Relaxed structures: GeSi2N4

Films of GeSi2N4 with (010) faces were cut to different thicknesses. Each has the bulk's composition, and bare surfaces. Indices refer to the conventional cell of the ordered crystal (P21/m). On the hexagonal axes of the simpler crystal in which Si and Ge aren't told apart, (010) is of the type {0001}. The in-plane lattice was held at the bulk's, and all atoms relaxed.

The (010) surface of GeSi2N4 (P21/m), 4.5 Å film, relaxed in PBEsol (Quantum ESPRESSO):
21
Lattice="7.7726 -0.0059 0 -3.8293 6.733 0 0 0 15.9757" pbc="T T F"
N 0.103 4.441 6.151
N 6.352 1.89 6.407
N 2.409 0.459 6.458
N 3.068 4.518 6.502
Ge -1.433 5.478 6.59
Si -0.074 2.764 6.659
Si 1.607 5.182 6.689
Si 2.399 1.304 7.988
Ge 5.514 1.44 7.988
N 3.852 2.266 7.988
N 1.017 2.472 7.988
Si 3.809 4.02 7.988
N -2.241 4.55 7.988
N 1.249 6.282 7.988
Si -0.074 2.764 9.316
Si 1.607 5.182 9.286
Ge -1.433 5.478 9.386
N 2.409 0.459 9.517
N 3.068 4.518 9.473
N 6.352 1.89 9.569
N 0.103 4.441 9.824

The (010) surface of GeSi2N4 (P21/m), 6.0 Å film, relaxed in PBEsol (Quantum ESPRESSO):
28
Lattice="7.7726 -0.0059 0 -3.8293 6.733 0 0 0 17.4635" pbc="T T F"
N 0.104 4.454 6.255
N 2.549 0.369 6.438
N 6.365 2.053 6.358
N 2.937 4.463 6.475
Ge -1.441 5.411 6.688
Si -0.017 2.797 6.767
Si 1.556 5.23 6.8
Ge 5.513 1.489 7.825
Si 2.437 1.26 7.879
Si 3.749 4.009 7.874
N 1.009 2.28 8.025
N 3.848 2.275 7.991
N -2.42 4.686 8.021
N 1.435 6.385 8.04
N 2.508 0.342 9.424
N 6.363 2.041 9.443
N 2.934 4.447 9.438
N 0.095 4.452 9.473
Si 0.195 2.718 9.589
Ge -1.57 5.238 9.639
Si 1.506 5.467 9.585
Si 2.388 1.497 10.663
Si 3.96 3.93 10.697
Ge 5.384 1.316 10.776
N 1.006 2.264 10.989
N 1.395 6.358 11.025
N -2.422 4.674 11.105
N 3.84 2.273 11.209
